Relaxed structures: MgYPd4Sn2

Films of MgYPd4Sn2 with (11-20) faces were cut to different thicknesses. Each has the bulk's composition, and bare surfaces. Indices refer to the conventional cell of the ordered crystal (R-3m). On the cubic axes of the simpler crystal in which Mg and Y aren't told apart, (11-20) is of the type {110}. The in-plane lattice was held at the bulk's, and all atoms relaxed.

The (11-20) surface of MgYPd4Sn2 (R-3m), 4.6 Å film, relaxed in r2SCAN:
16
Lattice="8.2709 0.0415 0 -2.6261 7.5711 0 0 0 15.3073" pbc="T T F"
Y -1.313 3.786 6.282
Mg 4.135 0.021 6.484
Sn 1.447 1.938 6.543
Sn 4.197 5.675 6.543
Pd 7.05 0.873 6.71
Pd 4.103 2.887 6.696
Pd 1.542 4.725 6.696
Pd -1.405 6.74 6.71
Pd 2.855 0.94 8.611
Pd -0.092 2.955 8.597
Pd 5.737 4.658 8.597
Pd 2.79 6.673 8.611
Sn 5.51 1.889 8.765
Mg 2.822 3.806 8.824
Sn 0.134 5.723 8.765
Y 0 0 9.025

The (11-20) surface of MgYPd4Sn2 (R-3m), 4.6 Å film, relaxed in PBEsol:
16
Lattice="8.1318 0.0011 0 -2.6188 7.5501 0 0 0 15.3073" pbc="T T F"
Y -1.309 3.775 6.262
Mg 4.066 0.001 6.424
Sn 1.408 1.91 6.535
Sn 4.105 5.641 6.535
Pd 6.93 0.838 6.72
Pd 4.005 2.88 6.708
Pd 1.507 4.672 6.708
Pd -1.417 6.714 6.72
Pd 2.817 0.896 8.599
Pd -0.107 2.938 8.588
Pd 5.62 4.613 8.588
Pd 2.696 6.655 8.599
Sn 5.414 1.866 8.773
Sn 0.099 5.685 8.773
Mg 2.756 3.776 8.883
Y 0 0 9.045

The (11-20) surface of MgYPd4Sn2 (R-3m), 6.9 Å film, relaxed in r2SCAN:
24
Lattice="8.2709 0.0415 0 -2.6261 7.5711 0 0 0 17.6146" pbc="T T F"
Y -1.313 3.786 6.336
Sn 1.457 1.96 6.443
Sn 4.188 5.653 6.443
Mg 4.135 0.021 6.558
Pd 6.861 0.883 6.595
Pd -1.216 6.729 6.595
Pd 4.107 2.874 6.703
Pd 1.537 4.738 6.703
Y 0 0 8.807
Pd 2.748 1.061 8.807
Sn 5.514 1.876 8.807
Pd 0.002 2.965 8.807
Mg 2.822 3.806 8.807
Pd 5.643 4.647 8.807
Sn 0.131 5.737 8.807
Pd 2.897 6.551 8.807
Pd 4.107 2.874 10.912
Pd 1.537 4.738 10.912
Pd 6.861 0.883 11.02
Pd -1.216 6.729 11.02
Mg 4.135 0.021 11.057
Sn 1.457 1.96 11.172
Sn 4.188 5.653 11.172
Y -1.313 3.786 11.279

The (11-20) surface of MgYPd4Sn2 (R-3m), 6.9 Å film, relaxed in PBEsol:
24
Lattice="8.1318 0.0011 0 -2.6188 7.5501 0 0 0 17.6146" pbc="T T F"
Y -1.309 3.775 6.326
Mg 4.066 0.001 6.523
Sn 1.409 1.933 6.46
Sn 4.104 5.618 6.46
Pd 6.789 0.861 6.588
Pd -1.277 6.69 6.588
Pd 4.029 2.845 6.708
Pd 1.484 4.706 6.708
Y 0 0 8.807
Pd 2.721 1.023 8.807
Sn 5.432 1.839 8.807
Pd -0.02 2.949 8.807
Mg 2.756 3.776 8.807
Pd 5.533 4.602 8.807
Sn 0.081 5.712 8.807
Pd 2.792 6.528 8.807
Pd 4.029 2.845 10.907
Pd 1.484 4.706 10.907
Pd 6.789 0.861 11.026
Pd -1.277 6.69 11.026
Mg 4.066 0.001 11.091
Sn 1.409 1.933 11.155
Sn 4.104 5.618 11.155
Y -1.309 3.775 11.288

The (11-20) surface of MgYPd4Sn2 (R-3m), 9.2 Å film, relaxed in r2SCAN:
32
Lattice="8.2709 0.0415 0 -2.6261 7.5711 0 0 0 19.9219" pbc="T T F"
Sn 1.477 1.919 6.397
Y -1.313 3.786 6.42
Sn 4.168 5.694 6.397
Mg 4.135 0.021 6.592
Pd 7.031 0.891 6.592
Pd -1.386 6.722 6.592
Pd 4.019 2.908 6.759
Pd 1.626 4.705 6.759
Sn 5.539 1.87 8.726
Pd 0.295 2.937 8.715
Pd 5.35 4.676 8.715
Sn 0.106 5.743 8.726
Pd 2.757 1.043 8.784
Pd 2.888 6.569 8.784
Y 0 0 8.918
Mg 2.822 3.806 8.982
Mg 4.135 0.021 10.94
Y -1.313 3.786 11.004
Pd 4.201 2.784 11.138
Pd 1.444 4.829 11.138
Pd 6.663 0.89 11.207
Sn 1.419 1.957 11.196
Sn 4.226 5.656 11.196
Pd -1.018 6.722 11.207
Pd 2.939 0.919 13.163
Pd 2.706 6.694 13.163
Pd -0.073 2.937 13.33
Mg 2.822 3.806 13.33
Pd 5.718 4.676 13.33
Y 0 0 13.502
Sn 5.481 1.908 13.525
Sn 0.164 5.704 13.525

The (11-20) surface of MgYPd4Sn2 (R-3m), 9.2 Å film, relaxed in PBEsol:
32
Lattice="8.1318 0.0011 0 -2.6188 7.5501 0 0 0 19.9219" pbc="T T F"
Y -1.309 3.775 6.302
Sn 1.451 1.89 6.424
Sn 4.062 5.662 6.424
Mg 4.066 0.001 6.564
Pd 6.89 0.86 6.607
Pd -1.377 6.691 6.607
Pd 3.973 2.885 6.749
Pd 1.54 4.666 6.749
Pd 0.077 2.926 8.628
Pd 5.436 4.625 8.628
Sn 5.446 1.828 8.75
Sn 0.067 5.723 8.75
Pd 2.719 1.037 8.812
Pd 2.794 6.514 8.812
Y 0 0 8.902
Mg 2.756 3.776 8.953
Mg 4.066 0.001 10.969
Y -1.309 3.775 11.02
Pd 4.104 2.739 11.109
Pd 1.409 4.812 11.109
Sn 1.377 1.948 11.172
Sn 4.136 5.604 11.172
Pd 6.745 0.85 11.294
Pd -1.232 6.701 11.294
Pd 2.85 0.891 13.173
Pd 2.663 6.661 13.173
Pd -0.068 2.916 13.315
Pd 5.581 4.636 13.315
Mg 2.756 3.776 13.358
Sn 5.371 1.887 13.497
Sn 0.142 5.665 13.497
Y 0 0 13.62

The (11-20) surface of MgYPd4Sn2 (R-3m), 11.5 Å film, relaxed in r2SCAN:
40
Lattice="8.2709 0.0415 0 -2.6261 7.5711 0 0 0 22.2293" pbc="T T F"
Y -1.313 3.786 6.258
Sn 1.495 1.907 6.459
Sn 4.15 5.705 6.459
Mg 4.135 0.021 6.582
Pd 7.035 0.894 6.62
Pd -1.39 6.719 6.62
Pd 4.037 2.911 6.726
Pd 1.608 4.701 6.726
Pd 0.04 2.943 8.633
Pd 5.605 4.669 8.633
Sn 5.538 1.902 8.699
Sn 0.107 5.711 8.699
Pd 2.812 1.012 8.87
Mg 2.822 3.806 8.929
Pd 2.833 6.601 8.87
Y 0 0 8.954
Mg 4.135 0.021 11.115
Pd 6.507 0.881 11.115
Sn 1.408 2.015 11.115
Pd 4.146 2.758 11.115
Y -1.313 3.786 11.115
Pd 1.499 4.855 11.115
Sn 4.237 5.598 11.115
Pd -0.862 6.731 11.115
Y 0 0 13.275
Mg 2.822 3.806 13.3
Pd 2.812 1.012 13.36
Pd 2.833 6.601 13.36
Sn 5.538 1.902 13.53
Sn 0.107 5.711 13.53
Pd 0.04 2.943 13.596
Pd 5.605 4.669 13.596
Pd 4.037 2.911 15.503
Pd 1.608 4.701 15.503
Mg 4.135 0.021 15.647
Pd 7.035 0.894 15.61
Pd -1.39 6.719 15.61
Sn 1.495 1.907 15.77
Sn 4.15 5.705 15.77
Y -1.313 3.786 15.971

The (11-20) surface of MgYPd4Sn2 (R-3m), 11.5 Å film, relaxed in PBEsol:
40
Lattice="8.1318 0.0011 0 -2.6188 7.5501 0 0 0 22.2293" pbc="T T F"
Y -1.309 3.775 6.258
Sn 1.45 1.888 6.476
Sn 4.063 5.663 6.476
Mg 4.066 0.001 6.561
Pd 6.896 0.862 6.613
Pd -1.383 6.689 6.613
Pd 3.968 2.889 6.738
Pd 1.545 4.663 6.738
Pd 0.01 2.929 8.646
Pd 5.503 4.622 8.646
Sn 5.441 1.862 8.718
Sn 0.072 5.689 8.718
Y 0 0 8.919
Pd 2.761 0.993 8.88
Mg 2.756 3.776 8.943
Pd 2.752 6.558 8.88
Mg 4.066 0.001 11.115
Pd 6.471 0.858 11.115
Sn 1.343 1.983 11.115
Pd 4.073 2.724 11.115
Y -1.309 3.775 11.115
Pd 1.44 4.827 11.115
Sn 4.17 5.568 11.115
Pd -0.958 6.694 11.115
Y 0 0 13.311
Pd 2.761 0.993 13.349
Mg 2.756 3.776 13.286
Pd 2.752 6.558 13.349
Sn 5.441 1.862 13.511
Sn 0.072 5.689 13.511
Pd 0.01 2.929 13.584
Pd 5.503 4.622 13.584
Pd 3.968 2.889 15.491
Pd 1.545 4.663 15.491
Pd 6.896 0.862 15.616
Pd -1.383 6.689 15.616
Mg 4.066 0.001 15.668
Sn 1.45 1.888 15.753
Sn 4.063 5.663 15.753
Y -1.309 3.775 15.971
